Relaxed structures: InBiO2

Films of InBiO2 were cut with (10-10) or (11-20) faces. Each has the bulk's composition, and bare surfaces. Indices refer to the conventional cell of the ordered crystal (R-3m). The in-plane lattice was held at the bulk's, and all atoms relaxed.

InBiO2 (R-3m), relaxed in r2SCAN+D3(BJ)-ATM:
{"group": "R-3m", "cell": {"a": 3.341, "c": 20.681}, "sites": [["Bi", "3a", 0, 0, 0], ["In", "3b", 0, 0, 0.5], ["O", "6c", 0, 0, 0.1147]]}

The (10-10) surface of InBiO2 (R-3m), 8.7 Å film, relaxed in r2SCAN:
36
Lattice="3.3507 0 0 0 20.719 0 0 0 20.7221" pbc="T T F"
Bi 1.675 7.099 6.142
In 1.675 16.906 6.133
O 1.675 5.092 6.837
O 0 15.911 7.274
Bi 0 13.39 7.404
In 0 3.909 7.651
O 0 11.123 7.804
O 1.675 8.043 8.007
O 1.675 18.262 8.085
Bi 1.675 20.474 8.11
O 1.675 2.683 8.229
In 1.675 10.233 8.751
In 0 17.08 9.042
O 0 4.664 9.651
Bi 0 7.128 9.743
O 0 9.305 9.934
O 1.675 16.148 10.109
In 1.675 3.453 10.361
Bi 1.675 13.813 10.361
O 1.675 11.478 10.613
O 0 18.32 10.789
Bi 0 20.498 10.979
O 0 2.242 11.071
In 0 10.545 11.68
In 1.675 17.392 11.971
O 1.675 4.223 12.493
Bi 1.675 7.151 12.612
O 1.675 9.363 12.638
O 1.675 19.583 12.715
O 0 16.503 12.918
In 0 2.997 13.071
Bi 0 14.235 13.318
O 0 11.715 13.448
O 1.675 1.815 13.885
In 1.675 10.719 14.589
Bi 1.675 20.527 14.58

The (10-10) surface of InBiO2 (R-3m), 8.7 Å film, relaxed in PBEsol:
36
Lattice="3.3415 0 0 0 20.6952 0 0 0 20.7221" pbc="T T F"
Bi 1.671 6.938 6.113
In 1.671 16.939 6.205
O 1.671 4.905 6.762
O 0 15.896 7.304
Bi 0 13.415 7.438
In 0 3.769 7.617
O 0 11.118 7.759
O 1.671 7.929 7.978
O 1.671 18.268 8.122
Bi 1.671 20.546 8.176
O 1.671 2.53 8.267
In 1.671 10.233 8.717
In 0 17.101 9.079
O 0 4.627 9.582
Bi 0 7.086 9.648
O 0 9.276 9.863
O 1.671 16.137 10.136
In 1.671 3.449 10.361
Bi 1.671 13.797 10.361
O 1.671 11.457 10.587
O 0 18.318 10.86
O 0 2.272 11.141
Bi 0 20.507 11.074
In 0 10.493 11.643
In 1.671 17.36 12.005
O 1.671 4.369 12.455
Bi 1.671 7.048 12.546
O 1.671 9.325 12.6
O 1.671 19.664 12.744
O 0 16.476 12.964
In 0 3.129 13.105
Bi 0 14.178 13.284
O 0 11.698 13.418
O 1.671 1.994 13.961
In 1.671 10.654 14.518
Bi 1.671 20.655 14.609

The (10-10) surface of InBiO2 (R-3m), 8.7 Å film, relaxed in r2SCAN+D3(BJ)-ATM:
36
Lattice="3.3434 0 0 0 20.6732 0 0 0 20.7221" pbc="T T F"
Bi 1.672 7.073 6.148
In 1.672 16.879 6.148
O 1.672 5.062 6.838
O 0 15.875 7.281
Bi 0 13.361 7.412
In 0 3.881 7.649
O 0 11.094 7.802
O 1.672 8.017 8.012
O 1.672 18.226 8.09
Bi 1.672 20.448 8.115
O 1.672 2.651 8.237
In 1.672 10.204 8.751
In 0 17.048 9.047
O 0 4.648 9.642
Bi 0 7.102 9.743
O 0 9.279 9.932
O 1.672 16.113 10.113
In 1.672 3.446 10.361
Bi 1.672 13.782 10.361
O 1.672 11.451 10.609
O 0 18.285 10.79
Bi 0 20.462 10.979
O 0 2.243 11.08
In 0 10.516 11.675
In 1.672 17.36 11.971
O 1.672 4.24 12.485
Bi 1.672 7.116 12.607
O 1.672 9.338 12.632
O 1.672 19.548 12.71
O 0 16.47 12.92
In 0 3.01 13.073
Bi 0 14.203 13.31
O 0 11.689 13.441
O 1.672 1.83 13.884
In 1.672 10.685 14.574
Bi 1.672 20.492 14.574

The (11-20) surface of InBiO2 (R-3m), 8.4 Å film, relaxed in r2SCAN:
20
Lattice="7.1722 -0.0009 0 -1.5647 5.5887 0 0 0 19.6875" pbc="T T F"
Bi -0.782 2.794 6.496
O 4.156 1.952 6.602
O 1.451 3.636 6.602
In 3.586 0 6.71
Bi 0 0 8.124
In 2.804 2.794 8.123
O 2.228 0.668 8.237
O 3.38 4.92 8.237
In 3.586 0 9.844
O 4.097 2.142 9.844
Bi -0.782 2.794 9.844
O 1.51 3.446 9.844
O 2.228 0.668 11.45
O 3.38 4.92 11.45
Bi 0 0 11.563
In 2.804 2.794 11.565
In 3.586 0 12.978
O 4.156 1.952 13.086
O 1.451 3.636 13.086
Bi -0.782 2.794 13.192

The (11-20) surface of InBiO2 (R-3m), 8.4 Å film, relaxed in PBEsol:
20
Lattice="7.1631 0.0021 0 -1.5604 5.5733 0 0 0 19.6875" pbc="T T F"
O 4.162 1.961 6.585
Bi -0.78 2.787 6.551
O 1.44 3.615 6.585
In 3.582 0.001 6.703
Bi 0 0 8.139
In 2.801 2.788 8.118
O 2.222 0.668 8.233
O 3.381 4.908 8.233
In 3.582 0.001 9.844
O 4.1 2.142 9.844
Bi -0.78 2.787 9.844
O 1.502 3.433 9.844
Bi 0 0 11.549
O 2.222 0.668 11.455
O 3.381 4.908 11.455
In 2.801 2.788 11.57
In 3.582 0.001 12.984
O 4.162 1.961 13.103
Bi -0.78 2.787 13.137
O 1.44 3.615 13.103

The (11-20) surface of InBiO2 (R-3m), 8.4 Å film, relaxed in r2SCAN+D3(BJ)-ATM:
20
Lattice="7.1563 -0.001 0 -1.5613 5.5766 0 0 0 19.6875" pbc="T T F"
Bi -0.781 2.788 6.502
O 4.146 1.95 6.604
O 1.449 3.625 6.604
In 3.578 0 6.71
Bi 0 0 8.129
In 2.798 2.788 8.126
O 2.223 0.666 8.24
O 3.372 4.91 8.24
In 3.578 0 9.844
O 4.09 2.139 9.844
Bi -0.781 2.788 9.844
O 1.505 3.437 9.844
O 2.223 0.666 11.447
O 3.372 4.91 11.447
Bi 0 0 11.559
In 2.798 2.788 11.561
In 3.578 0 12.977
O 4.146 1.95 13.084
O 1.449 3.625 13.084
Bi -0.781 2.788 13.186
